Relaxed structures: SrBr2

Films of SrBr2 with (100) faces were cut to different thicknesses. Each has the bulk's composition, and bare surfaces. The in-plane lattice was held at the bulk's, and all atoms relaxed.

SrBr2 (Pnma), relaxed in PBE (GPAW):
{"group": "Pnma", "cell": {"a": 11.516, "b": 4.803, "c": 7.868}, "sites": [["Br", "4c", 0.1096, 0.25, 0.1164], ["Br", "4c", 0.1295, 0.25, 0.6214], ["Sr", "4c", 0.1667, 0.75, 0.8635]]}

The (100) surface of SrBr2 (Pnma), 5.8 Å film, relaxed in PBE (GPAW):
6
Lattice="4.8034 0 0 0 7.8681 0 0 0 16.2329" pbc="T T F"
Br 3.603 2.907 6.556
Br 3.603 7.05 6.556
Sr 1.201 1.044 7.4
Sr 3.603 4.979 8.832
Br 1.201 3.116 9.676
Br 1.201 6.841 9.676

The (100) surface of SrBr2 (Pnma), 11.5 Å film, relaxed in PBE (GPAW):
12
Lattice="4.8034 0 0 0 7.8681 0 0 0 21.9901" pbc="T T F"
Br 3.603 7.012 6.565
Br 3.603 2.919 6.678
Sr 1.201 0.998 7.349
Sr 3.603 5.017 9.005
Br 1.201 6.866 9.641
Br 1.201 3.033 9.734
Br 3.603 1.002 12.349
Br 3.603 4.835 12.256
Sr 1.201 2.851 12.986
Sr 3.603 6.87 14.641
Br 1.201 4.949 15.312
Br 1.201 0.856 15.425

The (100) surface of SrBr2 (Pnma), 17.3 Å film, relaxed in PBE (GPAW):
18
Lattice="4.8034 0 0 0 7.8681 0 0 0 27.7473" pbc="T T F"
Br 3.603 7.015 6.559
Br 3.603 2.928 6.682
Sr 1.201 1.002 7.335
Sr 3.603 5.033 9.015
Br 1.201 6.884 9.639
Br 1.201 3.033 9.726
Br 3.603 4.853 12.248
Br 3.603 0.978 12.48
Sr 1.201 2.879 12.934
Sr 3.603 6.813 14.814
Br 1.201 4.912 15.267
Br 1.201 0.919 15.499
Br 3.603 6.967 18.022
Br 3.603 2.95 18.108
Sr 1.201 1.099 18.732
Sr 3.603 4.936 20.412
Br 1.201 6.862 21.065
Br 1.201 3.081 21.188
